Relaxed structures: MnFe2Co8Ni

Films of MnFe2Co8Ni with (010) faces were cut to different thicknesses. Each has the bulk's composition, and bare surfaces. Indices refer to the conventional cell of the ordered crystal (Cmm2). The in-plane lattice was held at the bulk's, and all atoms relaxed.

MnFe2Co8Ni (Cmm2), spin-polarized, relaxed in PBEsol (doubtful):
{"group": "Cmm2", "cell": {"a": 3.479, "b": 10.46, "c": 6.908}, "sites": [["Co", "2a", 0, 0, 0.5003], ["Co", "2b", 0, 0.5, 0.2518], ["Co", "4e", 0, 0.1667, 0.2525], ["Co", "4e", 0, 0.1675, 0.748], ["Co", "4e", 0, 0.3328, 0.4984], ["Fe", "4e", 0, 0.3353, 0.0002], ["Mn", "2a", 0, 0, 0.0005], ["Ni", "2b", 0, 0.5, 0.7493]]}

The (010) surface of MnFe2Co8Ni (Cmm2), 5.2 Å film, spin-polarized, relaxed in PBEsol:
12
Lattice="6.9077 0 0 0 3.4789 0 0 0 16.5057" pbc="T T F"
Fe 6.898 0 6.362
Co 3.464 0 6.548
Co 1.755 1.739 6.501
Co 5.163 1.739 6.512
Ni 1.716 0 8.253
Co 5.169 0 8.253
Mn 0.01 1.739 8.253
Co 3.444 1.739 8.253
Co 3.464 0 9.958
Co 1.755 1.739 10.004
Co 5.163 1.739 9.994
Fe 6.898 0 10.144

The (010) surface of MnFe2Co8Ni (Cmm2), 10.5 Å film, spin-polarized, relaxed in PBEsol:
24
Lattice="6.9077 0 0 0 3.4789 0 0 0 21.735" pbc="T T F"
Fe 6.904 0 6.393
Co 3.455 0 6.519
Co 1.735 1.739 6.513
Co 5.175 1.739 6.497
Ni 1.733 0 8.236
Co 5.156 0 8.225
Co 3.467 1.739 8.198
Mn 0 1.739 8.272
Fe 0.001 0 10.043
Co 3.46 0 9.981
Co 1.797 1.739 9.993
Co 5.11 1.739 9.988
Co 1.797 0 11.742
Co 5.11 0 11.747
Fe 0.001 1.739 11.692
Co 3.46 1.739 11.754
Mn 0 0 13.463
Co 3.467 0 13.537
Ni 1.733 1.739 13.499
Co 5.156 1.739 13.51
Co 1.735 0 15.222
Co 5.175 0 15.238
Co 3.455 1.739 15.216
Fe 6.904 1.739 15.342

The (010) surface of MnFe2Co8Ni (Cmm2), 15.7 Å film, spin-polarized, relaxed in PBEsol:
36
Lattice="6.9077 0 0 0 3.4789 0 0 0 26.9643" pbc="T T F"
Fe 6.903 0 6.392
Co 3.455 0 6.511
Co 1.735 1.739 6.512
Co 5.173 1.739 6.497
Ni 1.733 0 8.23
Co 5.153 0 8.219
Co 3.463 1.739 8.199
Mn 0 1.739 8.259
Fe 0.003 0 10.023
Co 3.459 0 9.978
Co 1.788 1.739 9.99
Co 5.118 1.739 9.981
Co 1.774 0 11.739
Co 5.136 0 11.731
Fe 0 1.739 11.713
Co 3.46 1.739 11.735
Co 3.471 0 13.482
Mn 6.905 0 13.482
Ni 1.742 1.739 13.482
Co 5.153 1.739 13.482
Co 1.774 0 15.225
Co 5.136 0 15.234
Co 3.46 1.739 15.229
Fe 0 1.739 15.251
Fe 0.003 0 16.942
Co 3.459 0 16.987
Co 1.788 1.739 16.975
Co 5.118 1.739 16.983
Ni 1.733 0 18.734
Co 5.153 0 18.745
Mn 0 1.739 18.705
Co 3.463 1.739 18.765
Co 3.455 0 20.453
Co 1.735 1.739 20.453
Co 5.173 1.739 20.467
Fe 6.903 0 20.572
